MgIn2ZnF6 (Fm-3m)

MgIn2ZnF6 was derived from MgTl2ZnF6 (Fm-3m) by replacing Tl by In.

We optimised the atoms and lattice with plane-wave HSE06 in our DFT code, keeping the symmetry. For comparison we relaxed it with r2SCAN (our DFT code), the hybrid HISS+SOC (our DFT code) and AM05+U (VASP; U = 7.5 eV on Zn d).

Computing times, on virtual CPUs of a shared Intel Xeon server
Method | k-points | One run
HSE06 (our DFT code) | 5×5×5 | 2 min on 2 CPUs
HSE06 (VASP) | 3×3×3 | not given
r2SCAN (our DFT code) | 5×5×5 | 50 s on 1 CPU
AM05+U (VASP) | 5×5×5 | not given
MS2 (GPAW) | 5×5×5 | not given
HISS+SOC (our DFT code) | 3×3×3 | 2 min on 4 CPUs
One run is the wall time to compute the 10-atom cell from scratch, at fixed geometry with those k-points, plus any analysis of its bands, orbitals and charges, which differs between methods. Semilocal runs correct the energies, forces and stresses of HSE06 (VASP) and HISS+SOC (our DFT code) for a coarse k-mesh, and a single run's time leaves them out.

HISS is a doubly range-separated hybrid on PBE, with exact exchange only at middle range.

data_MgIn2ZnF6
_symmetry_space_group_name_H-M 'Fm-3m'
_symmetry_Int_Tables_number 225
_cell_length_a 8.252
_cell_length_b 8.252
_cell_length_c 8.252
_cell_angle_alpha 90
_cell_angle_beta 90
_cell_angle_gamma 90
loop_
_atom_site_label
_atom_site_fract_x
_atom_site_fract_y
_atom_site_fract_z
F1 0 0 0.2473
Mg1 0 0 0
Zn1 0 0 0.5
In1 0.25 0.25 0.25

Mg has 6 F at 2.04 Å; Zn has 6 F at 2.09 Å.

At 0 K, vdW-DF2 in the program VASP finds no imaginary vibration at the zone centre.

Band gap (eV): HSE06 gives 3.66, r2SCAN gives 3.03, HISS+SOC gives 3.95, AM05+U gives 2.72
Formation energy (eV/atom): HSE06 gives −2.460, r2SCAN gives −2.593
Volume per atom (Å³): HSE06 gives 14.05, r2SCAN gives 13.72, HISS+SOC gives 13.85, AM05+U gives 13.42
Bulk modulus (GPa): HISS+SOC gives 79
Harmonic-mean electron mass (m_e): r2SCAN gives 0.434, HISS+SOC gives 0.423, AM05+U gives 0.411
Harmonic-mean hole mass (m_e): r2SCAN gives 1.46, HISS+SOC gives 1.33, AM05+U gives 1.42
Shear modulus (GPa): HISS+SOC gives 33
Debye temperature from elasticity (K): HISS+SOC gives 351

In HSE06 the gap is direct.